Tetragonal Hf2Rh from first principles

Hf2Rh was modelled from Zr2Rh (I4/mcm) by replacing Zr by Hf.

How was it computed?
r2SCAN: meta-GGA DFT (VASP), gave the structure
PBEsol: plane-wave DFT (VASP), relaxed for itself
PET-MAD-S 1.6: machine-learned potential, relaxed for itself
revTPSS: meta-GGA DFT (VASP), relaxed for itself

Computing times, on virtual CPUs of a shared Intel Xeon server
Method | k-points | One run
r2SCAN (VASP) | 8×8×8 | not given
r2SCAN (GPAW) | 8×8×8 | 2.8 min on 8 CPUs
PBEsol (VASP) | 8×8×8 | not given
revTPSS (VASP) | 8×8×8 | not given
PET-MAD-S 1.6 | n/a | under 1 s on 1 CPU
One run is the wall time to compute the 6-atom cell from scratch, at fixed geometry with those k-points, plus any analysis of its bands, orbitals and charges, which differs between methods.

The density of states is a broadened average over interpolated bands, and can be 20% or more from the value at the Fermi level itself.

Where are the atoms?
The crystal is tetragonal, I4/mcm (No. 140), with a = 6.401 Å, c = 5.663 Å. Its sites are Hf 8h (0.328, 0.172, 0); Rh 4a (0, 0, 1/4).

What does the calculation predict?
Formation energy (eV/atom): r2SCAN gives −0.613, PBEsol gives −0.579, PET-MAD-S 1.6 gives −0.615, revTPSS gives −0.552
Volume per atom (Å³): r2SCAN gives 19.33, PBEsol gives 18.80, PET-MAD-S 1.6 gives 19.23, revTPSS gives 18.88
Bulk modulus (GPa): PET-MAD-S 1.6 gives 130
Density of states at E_F (states/eV per atom): r2SCAN gives 1.10, PBEsol gives 1.30, revTPSS gives 1.35
Highest phonon at Γ (cm⁻¹): PBEsol gives 223, PET-MAD-S 1.6 gives 222

It has no band gap in r2SCAN, and the states at the Fermi level are mainly Hf d and Rh d.

What is known of its stability?
At 0 K, PBEsol finds almost no stiffness against one strain, though local-orbital optB88-vdW in the program CP2K finds no imaginary vibration at the zone centre.